Relaxed structures: Ga3Al3N5P

In Ga3Al3N5P, one Al atom in 9 (site 2 of 3) was replaced by Mg, Zn or Pb. All runs used one cell of 36 atoms, in which the atoms and the lattice relaxed.

Ga3Al3N5P (P3m1), relaxed in r2SCAN (VASP):
{"group": "P3m1", "cell": {"a": 3.248, "c": 16.076}, "sites": [["Al", "1a", 0, 0, 0.5067], ["Al", "1c", "2/3", "1/3", 0.6586], ["Al", "1c", "2/3", "1/3", 0.9712], ["Ga", "1a", 0, 0, 0.1896], ["Ga", "1a", 0, 0, 0.8149], ["Ga", "1c", "2/3", "1/3", 0.3502], ["N", "1a", 0, 0, 0.3891], ["N", "1a", 0, 0, 0.6927], ["N", "1c", "2/3", "1/3", 0.2281], ["N", "1c", "2/3", "1/3", 0.5413], ["N", "1c", "2/3", "1/3", 0.854], ["P", "1a", 0, 0, 0.0435]]}

Ga3Al3N5P (P3m1), relaxed in PBEsol (VASP):
{"group": "P3m1", "cell": {"a": 3.241, "c": 16.113}, "sites": [["Al", "1a", 0, 0, 0.4933], ["Al", "1b", "1/3", "2/3", 0.0297], ["Al", "1b", "1/3", "2/3", 0.3413], ["Ga", "1a", 0, 0, 0.1856], ["Ga", "1a", 0, 0, 0.8095], ["Ga", "1b", "1/3", "2/3", 0.6496], ["N", "1a", 0, 0, 0.3072], ["N", "1a", 0, 0, 0.6112], ["N", "1b", "1/3", "2/3", 0.1469], ["N", "1b", "1/3", "2/3", 0.4588], ["N", "1b", "1/3", "2/3", 0.7715], ["P", "1a", 0, 0, 0.9553]]}

Ga3Al3N5P (P3m1), relaxed in optB88-vdW (CP2K):
{"group": "P3m1", "cell": {"a": 3.282, "c": 16.251}, "sites": [["Al", "1a", 0, 0, 0.4931], ["Al", "1b", "1/3", "2/3", 0.0285], ["Al", "1b", "1/3", "2/3", 0.3418], ["Ga", "1a", 0, 0, 0.1854], ["Ga", "1a", 0, 0, 0.8109], ["Ga", "1b", "1/3", "2/3", 0.6494], ["N", "1a", 0, 0, 0.3079], ["N", "1a", 0, 0, 0.6099], ["N", "1b", "1/3", "2/3", 0.1451], ["N", "1b", "1/3", "2/3", 0.4585], ["N", "1b", "1/3", "2/3", 0.7719], ["P", "1a", 0, 0, 0.9576]]}

Mg substituting for Al (site 2 of 3) in Ga3Al3N5P (P3m1), 1 in 9, relaxed in r2SCAN (VASP):
{"group": "P31m", "cell": {"a": 5.619, "c": 16.224}, "sites": [["Al", "2b", "1/3", "2/3", 0.4924], ["Al", "3c", 0, 0.6612, 0.3447], ["Al", "3c", 0, 0.67, 0.0312], ["Ga", "1a", 0, 0, 0.1901], ["Ga", "1a", 0, 0, 0.8014], ["Ga", "2b", "1/3", "2/3", 0.1872], ["Ga", "2b", "1/3", "2/3", 0.8064], ["Ga", "3c", 0, 0.6662, 0.647], ["Mg", "1a", 0, 0, 0.4919], ["N", "1a", 0, 0, 0.3092], ["N", "1a", 0, 0, 0.6207], ["N", "2b", "1/3", "2/3", 0.3048], ["N", "2b", "1/3", "2/3", 0.6123], ["N", "3c", 0, 0.6397, 0.4578], ["N", "3c", 0, 0.6633, 0.7726], ["N", "3c", 0, 0.6687, 0.1454], ["P", "1a", 0, 0, 0.9528], ["P", "2b", "1/3", "2/3", 0.9556]]}

Mg substituting for Al (site 2 of 3) in Ga3Al3N5P (P3m1), 1 in 9, relaxed in PBEsol (VASP):
{"group": "P31m", "cell": {"a": 5.611, "c": 16.235}, "sites": [["Al", "2b", "1/3", "2/3", 0.4925], ["Al", "3c", 0, 0.6614, 0.3445], ["Al", "3c", 0, 0.6707, 0.0314], ["Ga", "1a", 0, 0, 0.1903], ["Ga", "1a", 0, 0, 0.8005], ["Ga", "2b", "1/3", "2/3", 0.1873], ["Ga", "2b", "1/3", "2/3", 0.8064], ["Ga", "3c", 0, 0.6659, 0.6472], ["Mg", "1a", 0, 0, 0.4921], ["N", "1a", 0, 0, 0.309], ["N", "1a", 0, 0, 0.6213], ["N", "2b", "1/3", "2/3", 0.3046], ["N", "2b", "1/3", "2/3", 0.6126], ["N", "3c", 0, 0.6404, 0.458], ["N", "3c", 0, 0.663, 0.7725], ["N", "3c", 0, 0.6688, 0.1461], ["P", "1a", 0, 0, 0.9515], ["P", "2b", "1/3", "2/3", 0.9548]]}

Zn substituting for Al (site 2 of 3) in Ga3Al3N5P (P3m1), 1 in 9, relaxed in r2SCAN (VASP):
{"group": "P31m", "cell": {"a": 5.609, "c": 16.237}, "sites": [["Al", "2b", "1/3", "2/3", 0.4929], ["Al", "3c", 0, 0.664, 0.3449], ["Al", "3c", 0, 0.6694, 0.0312], ["Ga", "1a", 0, 0, 0.1894], ["Ga", "1a", 0, 0, 0.8016], ["Ga", "2b", "1/3", "2/3", 0.1877], ["Ga", "2b", "1/3", "2/3", 0.8064], ["Ga", "3c", 0, 0.6661, 0.6469], ["N", "1a", 0, 0, 0.3079], ["N", "1a", 0, 0, 0.6206], ["N", "2b", "1/3", "2/3", 0.3052], ["N", "2b", "1/3", "2/3", 0.6121], ["N", "3c", 0, 0.6425, 0.4581], ["N", "3c", 0, 0.6635, 0.7723], ["N", "3c", 0, 0.668, 0.1451], ["P", "1a", 0, 0, 0.9529], ["P", "2b", "1/3", "2/3", 0.9553], ["Zn", "1a", 0, 0, 0.4931]]}

Zn substituting for Al (site 2 of 3) in Ga3Al3N5P (P3m1), 1 in 9, relaxed in PBEsol (VASP):
{"group": "P31m", "cell": {"a": 5.597, "c": 16.256}, "sites": [["Al", "2b", "1/3", "2/3", 0.493], ["Al", "3c", 0, 0.6646, 0.3448], ["Al", "3c", 0, 0.6695, 0.0315], ["Ga", "1a", 0, 0, 0.1894], ["Ga", "1a", 0, 0, 0.8013], ["Ga", "2b", "1/3", "2/3", 0.1879], ["Ga", "2b", "1/3", "2/3", 0.8059], ["Ga", "3c", 0, 0.6662, 0.6468], ["N", "1a", 0, 0, 0.3075], ["N", "1a", 0, 0, 0.6205], ["N", "2b", "1/3", "2/3", 0.3052], ["N", "2b", "1/3", "2/3", 0.6125], ["N", "3c", 0, 0.6447, 0.4584], ["N", "3c", 0, 0.6636, 0.7721], ["N", "3c", 0, 0.6679, 0.1459], ["P", "1a", 0, 0, 0.9518], ["P", "2b", "1/3", "2/3", 0.9543], ["Zn", "1a", 0, 0, 0.4932]]}

Zn substituting for Al (site 2 of 3) in Ga3Al3N5P (P3m1), 1 in 9, relaxed in optB88-vdW (CP2K):
{"group": "P31m", "cell": {"a": 5.669, "c": 16.417}, "sites": [["Al", "2b", "1/3", "2/3", 0.4923], ["Al", "3c", 0, 0.6634, 0.3447], ["Al", "3c", 0, 0.6698, 0.031], ["Ga", "1a", 0, 0, 0.1894], ["Ga", "1a", 0, 0, 0.8032], ["Ga", "2b", "1/3", "2/3", 0.1871], ["Ga", "2b", "1/3", "2/3", 0.8082], ["Ga", "3c", 0, 0.6662, 0.647], ["N", "1a", 0, 0, 0.3083], ["N", "1a", 0, 0, 0.6198], ["N", "2b", "1/3", "2/3", 0.3051], ["N", "2b", "1/3", "2/3", 0.6111], ["N", "3c", 0, 0.6402, 0.4573], ["N", "3c", 0, 0.6635, 0.7729], ["N", "3c", 0, 0.6683, 0.1443], ["P", "1a", 0, 0, 0.9543], ["P", "2b", "1/3", "2/3", 0.9569], ["Zn", "1a", 0, 0, 0.4921]]}

Pb substituting for Al (site 2 of 3) in Ga3Al3N5P (P3m1), 1 in 9, relaxed in r2SCAN (VASP):
{"group": "P31m", "cell": {"a": 5.677, "c": 16.405}, "sites": [["Al", "2b", "1/3", "2/3", 0.4898], ["Al", "3c", 0, 0.6527, 0.3378], ["Al", "3c", 0, 0.6811, 0.0301], ["Ga", "1a", 0, 0, 0.1889], ["Ga", "1a", 0, 0, 0.7851], ["Ga", "2b", "1/3", "2/3", 0.1818], ["Ga", "2b", "1/3", "2/3", 0.8159], ["Ga", "3c", 0, 0.651, 0.6555], ["N", "1a", 0, 0, 0.3086], ["N", "1a", 0, 0, 0.656], ["N", "2b", "1/3", "2/3", 0.2985], ["N", "2b", "1/3", "2/3", 0.6105], ["N", "3c", 0, 0.6011, 0.4493], ["N", "3c", 0, 0.6478, 0.7772], ["N", "3c", 0, 0.6719, 0.1438], ["P", "1a", 0, 0, 0.9484], ["P", "2b", "1/3", "2/3", 0.9606], ["Pb", "1a", 0, 0, 0.4976]]}

Pb substituting for Al (site 2 of 3) in Ga3Al3N5P (P3m1), 1 in 9, relaxed in PBEsol (VASP):
{"group": "P31m", "cell": {"a": 5.66, "c": 16.446}, "sites": [["Al", "2b", "1/3", "2/3", 0.4899], ["Al", "3c", 0, 0.6541, 0.3377], ["Al", "3c", 0, 0.6824, 0.0307], ["Ga", "1a", 0, 0, 0.1892], ["Ga", "1a", 0, 0, 0.7843], ["Ga", "2b", "1/3", "2/3", 0.1822], ["Ga", "2b", "1/3", "2/3", 0.8154], ["Ga", "3c", 0, 0.651, 0.6553], ["N", "1a", 0, 0, 0.3081], ["N", "1a", 0, 0, 0.6569], ["N", "2b", "1/3", "2/3", 0.2983], ["N", "2b", "1/3", "2/3", 0.6107], ["N", "3c", 0, 0.6042, 0.4493], ["N", "3c", 0, 0.6476, 0.777], ["N", "3c", 0, 0.672, 0.1445], ["P", "1a", 0, 0, 0.9466], ["P", "2b", "1/3", "2/3", 0.9597], ["Pb", "1a", 0, 0, 0.4986]]}

Pb substituting for Al (site 2 of 3) in Ga3Al3N5P (P3m1), 1 in 9, relaxed in optB88-vdW (CP2K):
{"group": "P31m", "cell": {"a": 5.748, "c": 16.548}, "sites": [["Al", "2b", "1/3", "2/3", 0.4893], ["Al", "3c", 0, 0.6516, 0.3382], ["Al", "3c", 0, 0.6813, 0.0296], ["Ga", "1a", 0, 0, 0.1889], ["Ga", "1a", 0, 0, 0.7865], ["Ga", "2b", "1/3", "2/3", 0.1814], ["Ga", "2b", "1/3", "2/3", 0.8167], ["Ga", "3c", 0, 0.6505, 0.6551], ["N", "1a", 0, 0, 0.3096], ["N", "1a", 0, 0, 0.655], ["N", "2b", "1/3", "2/3", 0.2989], ["N", "2b", "1/3", "2/3", 0.6096], ["N", "3c", 0, 0.598, 0.4494], ["N", "3c", 0, 0.6481, 0.7772], ["N", "3c", 0, 0.6721, 0.143], ["P", "1a", 0, 0, 0.9494], ["P", "2b", "1/3", "2/3", 0.9619], ["Pb", "1a", 0, 0, 0.4971]]}
